Relaxed structures: Sc3InN4

In Sc3InN4, a fraction x of the Sc atoms was replaced by Al. Every composition used one cell of 8 atoms with 3 of these sites, and the atoms and the lattice relaxed.

Sc3InN4 (Pmmm), relaxed in r2SCAN (our DFT code):
{"group": "Pmmm", "cell": {"a": 3.216, "b": 4.547, "c": 6.401}, "sites": [["In", "1a", 0, 0, 0], ["N", "1e", 0, 0.5, 0], ["N", "1g", 0, 0.5, 0.5], ["N", "2s", 0.5, 0, 0.2605], ["Sc", "1c", 0, 0, 0.5], ["Sc", "2t", 0.5, 0.5, 0.2514]]}

Sc2AlInN4 (Pmmm), relaxed in LDA (our DFT code):
{"group": "Pmmm", "cell": {"a": 3.075, "b": 4.425, "c": 6.222}, "sites": [["Al", "1c", 0, 0, 0.5], ["In", "1a", 0, 0, 0], ["N", "1e", 0, 0.5, 0], ["N", "1g", 0, 0.5, 0.5], ["N", "2s", 0.5, 0, 0.2798], ["Sc", "2t", 0.5, 0.5, 0.2574]]}

Sc2AlInN4 (Pmmm), relaxed in r2SCAN (our DFT code):
{"group": "Pmmm", "cell": {"a": 3.112, "b": 4.48, "c": 6.299}, "sites": [["Al", "1c", 0, 0, 0.5], ["In", "1a", 0, 0, 0], ["N", "1e", 0, 0.5, 0], ["N", "1g", 0, 0.5, 0.5], ["N", "2s", 0.5, 0, 0.2794], ["Sc", "2t", 0.5, 0.5, 0.2579]]}

ScAl2InN4 (Pmmm), unstable to distortion according to a learned potential, relaxed in r2SCAN (our DFT code):
{"group": "Pmmm", "cell": {"a": 3.092, "b": 4.365, "c": 6.145}, "sites": [["Al", "2t", 0.5, 0.5, 0.2552], ["In", "1a", 0, 0, 0], ["N", "1e", 0, 0.5, 0], ["N", "1g", 0, 0.5, 0.5], ["N", "2s", 0.5, 0, 0.2579], ["Sc", "1c", 0, 0, 0.5]]}

Al3InN4 (Pmmm), relaxed in LDA (our DFT code):
{"group": "Pmmm", "cell": {"a": 2.941, "b": 4.219, "c": 5.957}, "sites": [["Al", "1c", 0, 0, 0.5], ["Al", "2t", 0.5, 0.5, 0.2631], ["In", "1a", 0, 0, 0], ["N", "1e", 0, 0.5, 0], ["N", "1g", 0, 0.5, 0.5], ["N", "2s", 0.5, 0, 0.2779]]}

Al3InN4 (Pmmm), relaxed in r2SCAN (our DFT code):
{"group": "Pmmm", "cell": {"a": 2.962, "b": 4.256, "c": 6.001}, "sites": [["Al", "1c", 0, 0, 0.5], ["Al", "2t", 0.5, 0.5, 0.2635], ["In", "1a", 0, 0, 0], ["N", "1e", 0, 0.5, 0], ["N", "1g", 0, 0.5, 0.5], ["N", "2s", 0.5, 0, 0.2779]]}

Al3InN4 (Pmmm), relaxed in PBE (SIESTA):
{"group": "Pmmm", "cell": {"a": 2.999, "b": 4.307, "c": 6.077}, "sites": [["Al", "1c", 0, 0, 0.5], ["Al", "2t", 0.5, 0.5, 0.2634], ["In", "1a", 0, 0, 0], ["N", "1e", 0, 0.5, 0], ["N", "1g", 0, 0.5, 0.5], ["N", "2s", 0.5, 0, 0.2788]]}
